Relaxed structures: HfTiFe3Sb2

The Hf and Ti atoms of HfTiFe3Sb2 were arranged in different patterns on the sites that they share. All patterns used one cell of 21 atoms with 6 of these sites, and the atoms and the lattice relaxed.

HfTiFe3Sb2 (Cm), R3m order, relaxed in HSE06 (VASP):
{"group": "Cm", "cell": {"a": 7.275, "b": 4.199, "c": 7.318, "beta": 109.34}, "sites": [["Fe", "2a", 0.1144, 0.5, 0.8433], ["Fe", "2a", 0.1254, 0, 0.3759], ["Fe", "2a", 0.3697, 0.5, 0.6091], ["Hf", "2a", 0.4981, 0.5, 0.9943], ["Sb", "2a", 0.244, 0.5, 0.2318], ["Sb", "2a", 0.2479, 0, 0.7438], ["Ti", "2a", 0.492, 0, 0.4762]]}

HfTiFe3Sb2 (started in Cm), R3m order, relaxed in PBEsol (VASP):
{"group": "R3m", "cell": {"a": 4.212, "c": 20.729}, "sites": [["Fe", "3a", 0, 0, 0.1247], ["Fe", "3a", 0, 0, 0.6153], ["Fe", "3a", 0, 0, 0.8696], ["Hf", "3a", 0, 0, 0.9981], ["Sb", "3a", 0, 0, 0.2474], ["Sb", "3a", 0, 0, 0.7444], ["Ti", "3a", 0, 0, 0.492]]}

HfTiFe3Sb2 (started in Cm), R3m order, relaxed in r2SCAN (VASP):
{"group": "R3m", "cell": {"a": 4.232, "c": 20.847}, "sites": [["Fe", "3a", 0, 0, 0.1303], ["Fe", "3a", 0, 0, 0.3849], ["Fe", "3a", 0, 0, 0.8752], ["Hf", "3a", 0, 0, 0.002], ["Sb", "3a", 0, 0, 0.2557], ["Sb", "3a", 0, 0, 0.7525], ["Ti", "3a", 0, 0, 0.5079]]}

HfTiFe3Sb2 (P1), relaxed in PBEsol (VASP):
21
Lattice="-6.3561 3.6684 -0.0051 -6.3552 -3.6668 -0.0026 2.1226 1.2198 6.8477" pbc="T T T"
Sb -10.558 1.214 1.525
Sb -6.33 1.199 1.523
Sb -2.185 1.26 1.535
Fe -8.509 -0.02 2.498
Fe -4.237 0.041 2.501
Fe -6.3 3.636 2.54
Hf -6.357 -1.233 3.227
Hf -8.46 2.451 3.224
Ti -4.245 2.448 3.259
Fe -10.587 1.193 4.178
Fe -6.329 1.233 4.213
Fe -2.141 1.236 4.216
Sb -8.47 -0.002 5.129
Sb -4.235 0.006 5.126
Sb -6.356 3.663 5.139
Fe -6.376 -1.209 5.836
Fe -2.096 -1.21 5.837
Fe -4.235 2.422 5.803
Hf -4.243 -2.439 6.825
Ti -6.342 1.224 6.791
Ti -2.117 1.21 6.794

HfTiFe3Sb2 (P1), relaxed in r2SCAN (VASP):
21
Lattice="-6.3841 3.6844 -0.0044 -6.3836 -3.6835 -0.0021 2.1314 1.2256 6.8897" pbc="T T T"
Sb -10.606 1.218 1.536
Sb -6.359 1.205 1.534
Sb -2.192 1.264 1.544
Fe -8.548 -0.021 2.52
Fe -4.256 0.041 2.521
Fe -6.329 3.653 2.56
Hf -6.385 -1.238 3.248
Hf -8.498 2.462 3.246
Ti -4.264 2.458 3.28
Fe -10.635 1.202 4.208
Fe -6.36 1.237 4.238
Fe -2.147 1.239 4.24
Sb -8.508 -0.003 5.16
Sb -4.254 0.006 5.156
Sb -6.383 3.679 5.169
Fe -4.253 2.433 5.838
Fe -6.404 -1.215 5.87
Fe -2.105 -1.215 5.871
Ti -6.372 1.229 6.832
Ti -2.126 1.217 6.835
Hf -4.261 -2.45 6.869

HfTiFe3Sb2 (Cm), Cm order, relaxed in PBEsol (VASP):
{"group": "Cm", "cell": {"a": 7.32, "b": 12.676, "c": 7.291, "beta": 109.49}, "sites": [["Fe", "2a", 0.0448, 0, 0.1474], ["Fe", "2a", 0.048, 0.5, 0.6316], ["Fe", "2a", 0.2914, 0.5, 0.3857], ["Fe", "4b", 0.0397, 0.1699, 0.627], ["Fe", "4b", 0.0529, 0.3351, 0.1528], ["Fe", "4b", 0.2985, 0.1684, 0.39], ["Hf", "2a", 0.1742, 0, 0.5285], ["Hf", "4b", 0.169, 0.1657, 0.0042], ["Sb", "2a", 0.4145, 0.5, 0.7705], ["Sb", "2a", 0.4192, 0, 0.2559], ["Sb", "4b", 0.4173, 0.3334, 0.253], ["Sb", "4b", 0.4294, 0.1656, 0.7726], ["Ti", "2a", 0.1686, 0.5, 0.0098], ["Ti", "4b", 0.1757, 0.3325, 0.524]]}

HfTiFe3Sb2 (Cm), Cm order, relaxed in r2SCAN (VASP):
{"group": "Cm", "cell": {"a": 7.352, "b": 12.733, "c": 7.335, "beta": 109.46}, "sites": [["Fe", "2a", 0.0414, 0.5, 0.614], ["Fe", "2a", 0.2854, 0.5, 0.3691], ["Fe", "2a", 0.2882, 0, 0.8519], ["Fe", "4b", 0.0352, 0.1682, 0.6104], ["Fe", "4b", 0.2804, 0.3351, 0.8468], ["Fe", "4b", 0.2938, 0.1699, 0.3733], ["Hf", "2a", 0.1591, 0, 0.4717], ["Hf", "4b", 0.1644, 0.1658, 0.9957], ["Sb", "2a", 0.4142, 0.5, 0.7444], ["Sb", "2a", 0.4185, 0, 0.2292], ["Sb", "4b", 0.4041, 0.3344, 0.2274], ["Sb", "4b", 0.416, 0.1667, 0.747], ["Ti", "2a", 0.1643, 0.5, 0.9895], ["Ti", "4b", 0.1577, 0.3326, 0.4763]]}
